Relaxed structures from a DFT study of Ru on C's site in SiC (F-43m)

They can include metastable forms and reference structures, such as a clean host or a free molecule. Learned potentials proposed many of the starting structures, and made any amorphous part.

A periodic cell (C35RuSi36, charge -2), relaxed in r2SCAN:
72
Lattice="0 -4.3567 8.7134 8.7134 0 4.3567 -4.3567 8.7134 0" pbc="T T T"
C -1.152 3.301 1.109
Si 2.205 -0.046 2.23
Si -0.046 2.216 2.232
Si 2.161 4.33 2.207
Si -2.208 4.369 2.195
Si 0.003 6.495 2.195
C 1.071 -1.122 3.304
C -1.117 1.091 3.31
C 3.3 1.076 3.326
C 1.073 3.298 3.332
C -1.103 5.429 3.289
C 3.251 5.435 3.278
C 1.084 7.599 3.272
Si 4.305 8.668 4.327
Si -0.011 -0.005 4.368
Si 4.371 -0.012 4.371
Si 2.173 2.177 4.363
Si 6.527 2.175 4.371
Si -0.017 4.357 4.397
Si 4.345 4.356 4.36
Si -2.19 6.519 4.372
Si 2.166 6.516 4.367
C 3.265 -1.097 5.407
C 1.084 1.091 5.447
C 3.236 7.596 5.447
C 5.452 1.08 5.473
C -1.106 3.254 5.456
C 3.264 3.269 5.451
C -3.282 5.426 5.471
C 1.083 5.451 5.462
C 5.418 5.454 5.462
Si 4.359 -2.149 6.544
Si 2.207 0.004 6.528
Si -0.013 2.172 6.545
Si 4.356 2.194 6.543
Si 2.167 4.349 6.547
Si 4.336 6.541 6.546
Si -0.03 -2.199 6.553
Si 6.559 -0.001 6.551
Si -2.207 4.321 6.558
C 1.007 -1.058 7.59
C 5.497 -1.097 7.627
C -1.106 1.084 7.632
C 3.267 1.131 7.623
C -3.3 3.204 7.598
C 1.079 3.252 7.633
C 5.439 3.268 7.643
C -1.061 5.359 7.586
C 3.258 5.428 7.639
Si 2.679 -1.679 8.212
Si 6.533 -2.185 8.72
Si -0.026 -0.012 8.733
Si 4.359 -0.011 8.676
Si -2.195 2.173 8.722
Si 2.171 2.174 8.716
Si 6.521 2.174 8.732
Si -0.027 4.324 8.729
Si 4.341 4.341 8.73
Ru 1.404 -2.945 9.485
C 5.416 -3.283 9.797
C 7.608 -1.101 9.813
C 1.093 1.057 9.811
C 5.429 1.079 9.802
C -1.065 3.199 9.826
C 3.247 3.252 9.813
C 3.304 -1.066 9.885
Si 4.346 -2.198 10.917
Si 6.521 -0.008 10.9
Si 4.338 2.145 10.885
Si 2.144 4.34 10.886
C 7.556 -3.284 11.953
C 5.44 -1.095 11.996

A periodic cell (C35RuSi36), relaxed in r2SCAN:
72
Lattice="0 -4.3567 8.7134 8.7134 0 4.3567 -4.3567 8.7134 0" pbc="T T T"
Ru 1.089 1.099 1.085
C -1.144 3.328 1.085
Si -2.214 4.397 2.188
Si 0.03 6.493 2.181
Si 2.344 -0.163 2.342
Si -0.165 2.344 2.341
C 1.08 -1.138 3.326
C -1.137 1.09 3.324
C 3.327 1.098 3.317
C 1.099 3.321 3.313
C -1.091 5.445 3.282
C 3.264 5.437 3.262
C 1.092 7.611 3.265
Si 2.159 6.498 4.35
Si 0.001 0.009 4.365
Si 4.399 -0.003 4.385
Si 2.184 2.19 4.352
Si 6.53 2.186 4.36
Si -0.007 4.376 4.39
Si 4.356 4.363 4.355
Si -2.176 6.508 4.399
C 3.281 -1.086 5.447
C 1.09 1.113 5.424
C 3.275 3.273 5.445
C 1.098 5.442 5.446
C 5.425 5.47 5.448
C 5.468 1.097 5.465
C -1.095 3.271 5.454
C -3.274 5.428 5.47
C 3.212 7.579 5.455
Si -0.005 -2.178 6.531
Si 2.187 0.038 6.497
Si 6.543 0.01 6.543
Si -0.003 2.183 6.533
Si 4.365 2.191 6.535
Si -2.186 4.352 6.546
Si 2.184 4.356 6.537
Si 0.037 6.544 6.514
Si 4.347 6.543 6.539
C 5.452 -1.085 7.62
C 1.083 -1.036 7.565
C -1.09 1.091 7.621
C 3.276 1.095 7.614
C -3.268 3.212 7.581
C 1.091 3.263 7.619
C 5.439 3.279 7.634
C -1.041 5.437 7.568
C 3.264 5.446 7.63
Si 2.346 -2.014 8.542
Si 6.533 -2.173 8.711
Si 0.001 0.005 8.71
Si 4.388 0.026 8.7
Si -2.184 2.173 8.715
Si 2.178 2.171 8.704
Si 6.509 2.195 8.748
Si -0.003 4.353 8.703
Si 4.346 4.359 8.722
C 5.427 -3.268 9.78
C 7.619 -1.087 9.802
C 3.325 -1.045 9.804
C 1.108 1.064 9.796
C 5.443 1.091 9.807
C -1.037 3.21 9.793
C 3.257 3.258 9.799
Si 4.367 -2.178 10.886
Si 2.185 -0.01 10.885
Si 6.536 0.003 10.894
Si 4.344 2.145 10.867
Si 2.142 4.349 10.856
C 7.564 -3.26 11.93
C 5.445 -1.083 11.982
Si 4.187 4.195 12.909

A periodic cell (C35RuSi36, charge +2, atomic moments summing to 1.7 μB), relaxed in r2SCAN:
72
Lattice="0 -4.3567 8.7134 8.7134 0 4.3567 -4.3567 8.7134 0" pbc="T T T"
Si 0.059 0.063 0.063
C -1.172 3.332 1.065
Ru 1.611 1.609 1.616
Si -2.233 4.405 2.187
Si 0.055 6.488 2.188
Si 2.33 -0.34 2.329
Si -0.332 2.333 2.323
C 1.098 3.264 3.248
C 1.062 -1.172 3.331
C -1.178 1.073 3.323
C 3.26 1.085 3.251
C -1.088 5.442 3.274
C 3.274 5.454 3.273
C 1.105 7.621 3.271
Si 6.509 2.186 4.343
Si -0.014 -0.001 4.365
Si 4.376 -0.019 4.361
Si 2.177 2.184 4.388
Si -0.011 4.363 4.367
Si 4.352 4.36 4.354
Si -2.176 6.488 4.41
Si 2.209 6.55 4.358
C 3.274 -1.092 5.441
C 1.077 1.103 5.419
C 5.436 1.093 5.439
C -1.091 3.259 5.441
C 3.271 3.268 5.441
C 1.126 5.441 5.419
C 5.42 5.464 5.441
C -3.274 5.423 5.469
C 3.281 7.65 5.475
Si -0.018 -2.175 6.513
Si 2.187 0.046 6.486
Si 6.51 -0.004 6.535
Si -0.006 2.177 6.534
Si 4.359 2.187 6.532
Si -2.176 4.336 6.531
Si 2.183 4.348 6.534
Si 0.05 6.535 6.489
Si 4.329 6.519 6.542
C 1.069 -1.032 7.539
C -1.022 5.418 7.547
C 5.437 -1.095 7.621
C -1.092 1.078 7.609
C 3.268 1.094 7.613
C 1.093 3.256 7.616
C 5.434 3.276 7.629
C 3.254 5.434 7.627
C -3.243 3.283 7.652
Si 2.329 -2.033 8.383
Si 6.533 -2.183 8.704
Si -0.002 0.012 8.702
Si 4.364 0.017 8.692
Si -2.177 2.153 8.701
Si 2.189 2.183 8.71
Si 0.028 4.343 8.711
Si 4.343 4.354 8.722
Si 6.478 2.188 8.757
C 5.459 -3.278 9.803
C 3.262 -1.105 9.8
C 7.607 -1.092 9.79
C 1.109 1.068 9.788
C 5.415 1.09 9.834
C -1.023 3.18 9.781
C 3.269 3.268 9.814
Si 4.405 -2.188 10.877
Si 2.192 0.043 10.885
Si 6.528 -0.004 10.887
Si 4.351 2.197 10.917
Si 2.202 4.356 10.908
C 7.641 -3.238 12.005
C 5.433 -1.085 11.972

A periodic cell (C35RuSi36, charge +4), relaxed in r2SCAN:
72
Lattice="0 -4.3567 8.7134 8.7134 0 4.3567 -4.3567 8.7134 0" pbc="T T T"
Si 0.04 0.046 0.031
C -1.171 3.326 1.05
Ru 1.639 1.634 1.674
Si -2.244 4.398 2.185
Si 0.052 6.481 2.177
Si 2.349 -0.367 2.33
Si -0.361 2.344 2.328
C 3.225 1.112 3.218
C 1.123 3.226 3.219
C 1.052 -1.16 3.314
C -1.179 1.056 3.314
C -1.093 5.434 3.261
C 3.271 5.45 3.269
C 1.093 7.62 3.257
Si 6.51 2.171 4.334
Si 2.201 6.544 4.348
Si -0.02 -0.01 4.371
Si 4.378 -0.044 4.364
Si 2.177 2.185 4.421
Si -0.046 4.359 4.37
Si 4.352 4.354 4.354
Si -2.183 6.48 4.402
C 3.265 -1.1 5.429
C 1.071 1.094 5.42
C 5.419 1.092 5.422
C -1.099 3.247 5.437
C 3.273 3.265 5.442
C 1.125 5.414 5.397
C 5.419 5.458 5.43
C -3.284 5.42 5.455
C 3.274 7.642 5.464
Si -0.027 -2.187 6.504
Si 2.177 0.036 6.484
Si 6.504 -0.013 6.515
Si -0.01 2.17 6.537
Si 4.351 2.177 6.533
Si -2.193 4.332 6.52
Si 2.181 4.337 6.534
Si 0.038 6.52 6.474
Si 4.326 6.51 6.531
C 1.056 -1.046 7.541
C -1.027 5.402 7.544
C 5.433 -1.11 7.613
C -1.098 1.074 7.603
C 3.254 1.078 7.612
C 1.091 3.249 7.609
C -3.25 3.274 7.638
C 5.426 3.265 7.623
C 3.252 5.43 7.617
Si 2.308 -2.057 8.368
Si 6.538 -2.194 8.699
Si -0.008 0.014 8.693
Si 4.359 0.004 8.655
Si -2.186 2.147 8.69
Si 2.183 2.179 8.704
Si 6.46 2.177 8.746
Si 0.035 4.334 8.701
Si 4.335 4.347 8.714
C 5.459 -3.285 9.794
C 3.206 -1.166 9.836
C 7.603 -1.098 9.786
C 1.103 1.064 9.779
C 5.39 1.052 9.83
C -1.027 3.182 9.762
C 3.262 3.259 9.804
Si 4.434 -2.192 10.881
Si 6.529 -0.017 10.883
Si 2.186 0.062 10.887
Si 4.341 2.193 10.905
Si 2.2 4.347 10.897
C 7.634 -3.248 11.993
C 5.435 -1.086 11.975

A periodic cell (C35RuSi36, charge -1, atomic moments summing to 0.4 μB), relaxed in r2SCAN:
72
Lattice="0 -4.3567 8.7134 8.7134 0 4.3567 -4.3567 8.7134 0" pbc="T T T"
C -1.15 3.304 1.105
Si 2.227 -0.063 2.245
Si -0.064 2.231 2.245
Si 2.16 4.34 2.199
Si -2.209 4.375 2.193
Si 0.006 6.498 2.192
C 1.077 -1.122 3.307
C -1.12 1.089 3.309
C 3.304 1.08 3.325
C 1.079 3.301 3.326
C -1.1 5.434 3.29
C 3.253 5.435 3.276
C 1.085 7.601 3.275
Si 4.289 8.65 4.31
Si -0.011 -0.003 4.364
Si 4.379 -0.007 4.376
Si 2.176 2.184 4.359
Si 6.526 2.178 4.368
Si -0.013 4.36 4.392
Si 4.347 4.358 4.364
Si -2.19 6.517 4.377
Si 2.17 6.514 4.365
C 3.268 -1.097 5.433
C 1.083 1.098 5.436
C 5.456 1.083 5.472
C -1.102 3.258 5.456
C 3.266 3.268 5.457
C -3.281 5.428 5.468
C 1.091 5.446 5.454
C 5.419 5.457 5.462
C 3.233 7.596 5.452
Si -0.027 -2.202 6.543
Si 2.184 0.026 6.506
Si 6.551 0.002 6.548
Si -0.013 2.172 6.541
Si 4.361 2.188 6.541
Si -2.208 4.329 6.55
Si 2.171 4.35 6.548
Si 0.025 6.543 6.522
Si 4.339 6.541 6.546
C 5.466 -1.094 7.628
C 1.029 -1.049 7.578
C -1.102 1.081 7.629
C 3.266 1.106 7.623
C -3.291 3.205 7.596
C 1.081 3.252 7.63
C 5.436 3.269 7.643
C -1.054 5.382 7.578
C 3.258 5.434 7.638
Si 2.613 -1.746 8.276
Si 6.528 -2.187 8.722
Si -0.023 -0.007 8.734
Si 4.38 0.015 8.702
Si -2.194 2.169 8.722
Si 2.167 2.168 8.718
Si 6.523 2.178 8.734
Si -0.017 4.331 8.729
Si 4.341 4.346 8.729
Ru 1.345 -3.008 9.542
C 5.419 -3.281 9.796
C 7.61 -1.098 9.809
C 1.092 1.059 9.81
C 5.437 1.087 9.805
C -1.061 3.202 9.817
C 3.249 3.25 9.808
C 3.312 -1.055 9.86
Si 4.352 -2.199 10.91
Si 6.524 -0.007 10.9
Si 4.339 2.146 10.885
Si 2.145 4.34 10.881
C 7.558 -3.28 11.951
C 5.437 -1.092 11.993

A periodic cell (C35RuSi36, charge +1, atomic moments summing to 0.9 μB), relaxed in r2SCAN:
72
Lattice="0 -4.3567 8.7134 8.7134 0 4.3567 -4.3567 8.7134 0" pbc="T T T"
Si 0.113 0.117 0.111
C -1.216 3.367 1.055
Ru 1.596 1.586 1.709
Si -2.25 4.418 2.186
Si 0.068 6.468 2.186
Si 2.357 -0.36 2.283
Si -0.336 2.364 2.268
C 1.079 -1.172 3.321
C -1.172 1.094 3.31
C 3.288 1.054 3.265
C 1.078 3.294 3.265
C -1.09 5.441 3.275
C 3.275 5.458 3.27
C 1.116 7.612 3.27
Si -0.006 0.007 4.344
Si 6.508 2.189 4.339
Si 4.35 4.36 4.346
Si 4.383 -0.023 4.36
Si 2.174 2.177 4.37
Si -0.011 4.368 4.373
Si -2.174 6.49 4.407
Si 2.218 6.557 4.365
C 3.278 -1.094 5.441
C 1.08 1.101 5.416
C 5.441 1.093 5.441
C -1.097 3.263 5.445
C 3.269 3.265 5.433
C 1.127 5.453 5.425
C 5.408 5.474 5.436
C -3.276 5.424 5.467
C 3.294 7.67 5.47
Si -0.018 -2.172 6.515
Si 2.186 0.034 6.487
Si 6.517 0.005 6.535
Si -0.006 2.177 6.527
Si 4.355 2.183 6.529
Si -2.178 4.341 6.538
Si 2.183 4.352 6.528
Si 0.042 6.535 6.5
Si 4.33 6.533 6.538
C 1.075 -1.038 7.536
C 5.439 -1.092 7.622
C -1.093 1.076 7.599
C 3.266 1.091 7.611
C 1.095 3.257 7.612
C 5.424 3.28 7.629
C -1.032 5.427 7.552
C 3.256 5.438 7.622
C -3.249 3.296 7.663
Si 2.257 -2.093 8.45
Si 6.531 -2.182 8.703
Si -0.005 0.002 8.696
Si 4.351 0.003 8.696
Si -2.175 2.152 8.695
Si 2.187 2.179 8.709
Si 0.017 4.341 8.709
Si 4.34 4.358 8.723
Si 6.479 2.192 8.751
C 5.459 -3.284 9.8
C 3.261 -1.11 9.805
C 7.612 -1.088 9.78
C 1.12 1.052 9.784
C 5.41 1.09 9.828
C -0.99 3.133 9.771
C 3.268 3.267 9.815
Si 4.393 -2.2 10.876
Si 2.192 0.027 10.888
Si 6.527 -0.005 10.878
Si 4.359 2.204 10.922
Si 2.207 4.361 10.914
C 7.652 -3.243 12.013
C 5.429 -1.089 11.964

A periodic cell (C35RuSi36, charge +3, atomic moments summing to 0.9 μB), relaxed in r2SCAN:
72
Lattice="0 -4.3567 8.7134 8.7134 0 4.3567 -4.3567 8.7134 0" pbc="T T T"
Si 0.049 0.064 0.06
C -1.168 3.338 1.062
Ru 1.65 1.64 1.639
Si -2.234 4.407 2.19
Si 0.057 6.496 2.192
Si -0.332 2.33 2.301
Si 2.337 -0.349 2.354
C 1.136 3.24 3.215
C 1.06 -1.171 3.338
C -1.165 1.075 3.323
C 3.261 1.087 3.254
C -1.086 5.442 3.271
C 3.282 5.464 3.28
C 1.108 7.626 3.273
Si 6.512 2.187 4.344
Si -0.01 -0.001 4.374
Si 4.387 -0.022 4.372
Si 2.191 2.186 4.405
Si -0.027 4.363 4.363
Si 4.357 4.365 4.36
Si -2.175 6.486 4.417
Si 2.211 6.556 4.36
C 3.276 -1.091 5.443
C 1.08 1.109 5.421
C 5.44 1.099 5.442
C -1.085 3.264 5.446
C 3.279 3.272 5.447
C 1.131 5.423 5.41
C 5.423 5.467 5.445
C -3.274 5.427 5.473
C 3.283 7.65 5.48
Si -0.019 -2.171 6.514
Si 6.514 0.001 6.532
Si 2.189 0.055 6.486
Si -0.001 2.181 6.542
Si 4.364 2.19 6.535
Si -2.183 4.345 6.537
Si 2.188 4.345 6.54
Si 0.046 6.535 6.49
Si 4.332 6.519 6.546
C 1.065 -1.019 7.534
C 5.443 -1.092 7.627
C -1.092 1.088 7.613
C 3.267 1.1 7.615
C 1.096 3.261 7.621
C 5.435 3.279 7.633
C -1.023 5.419 7.564
C 3.255 5.438 7.63
C -3.239 3.287 7.656
Si 2.316 -2.009 8.375
Si 6.54 -2.181 8.711
Si -0.002 0.024 8.703
Si 4.363 0.025 8.679
Si -2.179 2.158 8.708
Si 2.191 2.191 8.714
Si 0.036 4.345 8.719
Si 4.344 4.358 8.727
Si 6.477 2.191 8.752
C 5.464 -3.274 9.808
C 3.246 -1.114 9.822
C 7.608 -1.086 9.796
C 1.109 1.078 9.789
C 5.411 1.084 9.84
C -1.026 3.193 9.783
C 3.27 3.272 9.817
Si 4.42 -2.184 10.888
Si 6.531 -0.003 10.893
Si 2.203 0.074 10.888
Si 4.352 2.206 10.919
Si 2.207 4.361 10.912
C 7.645 -3.234 12.007
C 5.436 -1.079 11.98

A periodic cell (C71RuSi72), relaxed in r2SCAN:
144
Lattice="-8.7134 -6.535 6.535 -8.7134 -6.535 -6.535 8.7134 -6.535 6.535" pbc="T T T"
Si -6.377 -6.694 -4.196
C -7.629 -7.679 -3.212
C -5.391 -5.442 -3.213
Si -10.883 -8.71 -2.182
Si -8.712 -6.534 -2.169
Si -6.531 -8.75 -2.144
Si -4.325 -6.545 -2.142
C -9.805 -11.982 -1.084
C -11.972 -9.796 -1.096
C -7.625 -9.824 -1.07
C -3.268 -9.803 -1.09
C -9.801 -7.625 -1.085
C -5.444 -7.633 -1.08
C -3.254 -5.447 -1.07
Si -8.713 -13.064 0.008
Si -10.894 -10.891 -0.002
Si -6.532 -10.902 0.007
Si -2.185 -10.892 0
Si -8.716 -8.72 0.003
Si -4.354 -8.716 0.005
Si 0.001 -8.706 0.001
Si -6.537 -6.54 0.001
Si -2.17 -6.533 0.009
Si -4.365 -4.365 0.006
Si -2.209 -2.214 -0.008
C -9.805 -14.156 1.091
C -5.44 -14.156 1.09
C -11.984 -11.983 1.088
C -7.623 -11.982 1.089
C -3.263 -11.982 1.09
Ru 1.09 -11.983 1.089
C -9.807 -9.807 1.088
C -5.442 -9.808 1.09
C -1.143 -9.749 1.086
C -7.625 -7.63 1.089
C -3.282 -7.608 1.09
C 1.091 -7.627 1.09
C -5.458 -5.448 1.091
C -1.076 -5.448 1.091
C -3.279 -3.287 1.091
C 1.088 -3.267 1.091
C -1.142 -1.142 1.094
Si -8.714 -15.244 2.176
Si -10.894 -13.073 2.181
Si -6.532 -13.063 2.171
Si -2.183 -13.07 2.18
Si -13.061 -10.893 2.179
Si -8.716 -10.901 2.17
Si -4.354 -10.892 2.18
Si -10.894 -8.715 2.173
Si -6.532 -8.719 2.174
Si -2.21 -8.68 2.19
Si 2.179 -8.709 2.177
Si -8.71 -6.539 2.177
Si -4.365 -6.53 2.178
Si 0.004 -6.537 2.184
Si -2.168 -4.362 2.173
Si 2.176 -4.358 2.183
Si 0 -2.186 2.179
Si -0.16 -10.732 2.341
C -7.626 -14.139 3.25
C -7.623 -9.823 3.247
C -11.973 -14.166 3.275
C -3.267 -14.16 3.269
C -9.807 -11.981 3.264
C -5.442 -11.98 3.264
C -1.142 -11.985 3.324
C -11.979 -9.802 3.269
C -3.276 -9.798 3.275
C 1.095 -9.75 3.322
C -9.804 -7.631 3.257
C -5.449 -7.626 3.265
C -1.09 -7.617 3.277
C 3.267 -7.623 3.267
C -3.253 -5.448 3.252
C 1.091 -5.448 3.273
C -1.086 -3.273 3.269
C 3.271 -3.277 3.274
Si -6.53 -15.214 4.322
Si -8.717 -8.749 4.322
Si -4.324 -4.349 4.324
Si -10.884 -15.252 4.362
Si -8.717 -13.066 4.353
Si -4.354 -13.066 4.355
Si -10.895 -10.897 4.357
Si -6.534 -10.896 4.352
Si -2.209 -10.883 4.392
Si 2.18 -10.892 4.365
Si -4.364 -8.71 4.361
Si -0.001 -8.681 4.393
Si 4.351 -8.718 4.354
Si -6.536 -6.536 4.351
Si -2.179 -6.532 4.36
Si 2.183 -6.534 4.361
Si -0.001 -4.363 4.361
Si 4.36 -4.363 4.358
C -7.628 -16.283 5.391
C -9.801 -14.155 5.447
C -5.443 -14.15 5.44
C -7.625 -11.981 5.442
C 1.092 -11.98 5.446
C -9.805 -9.812 5.439
C -5.448 -9.807 5.445
C -7.62 -7.68 5.393
C -3.266 -7.627 5.445
C 5.44 -7.632 5.439
C -5.392 -5.451 5.392
C 3.274 -5.449 5.45
C -3.281 -11.981 5.463
C -1.091 -9.796 5.456
C 3.268 -9.803 5.451
C 1.094 -7.607 5.466
Si -6.375 -17.267 6.373
Si -8.873 -6.695 6.373
Si -4.325 -15.215 6.526
Si -6.538 -13.069 6.532
Si -2.169 -13.063 6.538
Si -8.712 -10.893 6.533
Si -4.365 -10.894 6.541
Si 0.005 -10.887 6.537
Si -6.536 -8.722 6.536
Si -2.179 -8.712 6.541
Si 2.183 -8.711 6.541
Si -4.35 -6.537 6.534
Si 4.361 -6.538 6.534
C -5.391 -16.287 7.628
C -3.254 -14.141 7.624
C -5.458 -11.981 7.624
C -1.076 -11.981 7.624
C -3.253 -9.821 7.624
C 1.091 -9.799 7.626
C -5.392 -7.679 7.62
Si -4.366 -13.067 8.706
Si -2.169 -10.898 8.71
Si 2.178 -10.888 8.715
Si -4.324 -8.748 8.723
Si 4.361 -8.713 8.71
C -3.28 -11.981 9.783
C 1.09 -11.982 9.805
C -1.087 -9.801 9.799
C 3.272 -9.796 9.795
Si -2.21 -13.079 10.856
Si 0.001 -10.892 10.884
C -1.143 -11.976 11.925

A periodic cell (C71RuSi72, charge +2, atomic moments summing to 1.7 μB), relaxed in r2SCAN:
144
Lattice="-8.7134 -6.535 6.535 -8.7134 -6.535 -6.535 8.7134 -6.535 6.535" pbc="T T T"
C -9.775 -7.595 -5.42
Si -6.379 -6.872 -4.195
C -5.455 -5.447 -3.271
C -7.646 -7.707 -3.199
Si -10.89 -8.711 -2.182
Si -4.34 -6.561 -2.156
Si -8.721 -6.541 -2.155
Si -6.53 -8.773 -2.121
C -9.811 -11.982 -1.085
C -11.978 -9.802 -1.094
C -7.634 -9.83 -1.063
C -3.277 -9.803 -1.093
C -9.807 -7.629 -1.084
C -5.451 -7.631 -1.082
C -3.273 -5.439 -1.094
Si -8.722 -13.066 0.005
Si -10.887 -10.887 0.002
Si -6.537 -10.906 0.013
Si -2.204 -10.891 -0.009
Si -8.717 -8.72 0.01
Si -4.362 -8.719 0.006
Si -0.008 -8.692 -0.004
Si -6.538 -6.54 0.011
Si -2.183 -6.531 -0.003
Si -4.355 -4.349 0.004
Si -2.158 -2.159 0.005
Si 0.077 -12.993 0.079
C -9.81 -14.157 1.09
C -11.98 -11.985 1.088
C -7.63 -11.981 1.092
C -3.271 -11.98 1.092
C -9.807 -9.801 1.098
C -5.448 -9.808 1.09
C -1.174 -9.736 1.072
C -7.625 -7.629 1.091
C -3.294 -7.601 1.081
C 1.08 -7.619 1.086
C -5.454 -5.435 1.086
C -1.088 -5.445 1.079
C -3.257 -3.258 1.084
C 1.088 -3.271 1.094
Ru 1.613 -11.454 1.62
Si -10.886 -13.071 2.185
Si -6.537 -13.06 2.167
Si -2.204 -13.081 2.181
Si -13.024 -10.894 2.178
Si -8.714 -10.887 2.186
Si -4.364 -10.892 2.18
Si -10.885 -8.709 2.189
Si -6.537 -8.72 2.178
Si -2.24 -8.659 2.191
Si 2.171 -8.665 2.176
Si -8.71 -6.542 2.18
Si -4.372 -6.524 2.172
Si -0.009 -6.526 2.179
Si -2.171 -4.356 2.163
Si 2.172 -4.364 2.186
Si -0.013 -2.203 2.183
Si -0.341 -10.732 2.34
C -7.634 -14.136 3.243
C -3.251 -5.45 3.241
C -11.978 -14.166 3.271
C -3.277 -14.165 3.27
C -9.807 -11.975 3.272
C -5.448 -11.982 3.265
C -1.174 -12 3.336
C -11.98 -9.798 3.275
C -7.624 -9.796 3.277
C -3.282 -9.796 3.276
C 1.083 -9.808 3.264
C -9.795 -7.619 3.281
C -5.448 -7.627 3.26
C -1.1 -7.618 3.268
C 3.267 -7.624 3.275
C 1.081 -5.448 3.272
C -1.096 -3.277 3.27
C 3.269 -3.282 3.278
Si -6.53 -15.194 4.298
Si -6.537 -6.545 4.333
Si -4.307 -4.343 4.299
Si -10.89 -15.255 4.361
Si -8.716 -13.062 4.353
Si -4.362 -13.067 4.353
Si -10.885 -10.883 4.363
Si -6.537 -10.895 4.353
Si -2.24 -10.882 4.413
Si 2.171 -10.895 4.407
Si -8.704 -8.697 4.375
Si -4.372 -8.71 4.362
Si -0.032 -8.693 4.379
Si 4.362 -8.707 4.364
Si -2.184 -6.528 4.361
Si 2.172 -6.532 4.361
Si -0.008 -4.364 4.363
Si 4.357 -4.371 4.363
C -7.646 -16.272 5.365
C -9.807 -14.156 5.443
C -5.452 -14.155 5.441
C -7.625 -11.981 5.444
C -5.449 -9.812 5.445
C 3.267 -9.797 5.448
C -3.271 -7.627 5.445
C 1.083 -7.627 5.445
C -5.383 -5.464 5.365
C 3.264 -5.452 5.45
C -9.774 -18.492 5.477
C -3.294 -11.991 5.471
C 1.081 -11.986 5.452
C -9.794 -9.792 5.453
C -1.1 -9.804 5.454
C -7.601 -7.596 5.477
C 5.455 -7.619 5.453
Si -6.38 -17.268 6.201
Si -4.34 -15.228 6.51
Si -6.538 -13.062 6.532
Si -2.183 -13.075 6.542
Si -8.71 -10.892 6.532
Si -4.372 -10.899 6.548
Si -0.01 -10.894 6.546
Si -6.537 -8.739 6.528
Si -2.184 -8.711 6.543
Si 2.172 -8.711 6.54
Si -4.34 -6.538 6.533
Si 4.355 -6.537 6.535
C -5.455 -16.344 7.624
C -3.274 -14.165 7.634
C -5.453 -11.986 7.636
C -1.088 -11.993 7.628
C -3.251 -9.831 7.623
C 1.081 -9.8 7.623
C -5.382 -7.707 7.608
C 3.264 -7.623 7.62
Si -4.354 -13.067 8.724
Si -2.171 -10.909 8.716
Si 2.171 -10.887 8.708
Si -4.307 -8.773 8.729
Si -0.008 -8.71 8.708
Si 4.358 -8.71 8.701
C -3.257 -11.987 9.816
C 1.088 -11.979 9.801
C -1.097 -9.802 9.796
C 3.269 -9.795 9.79
Si -2.158 -13.067 10.913
Si -0.013 -10.89 10.869
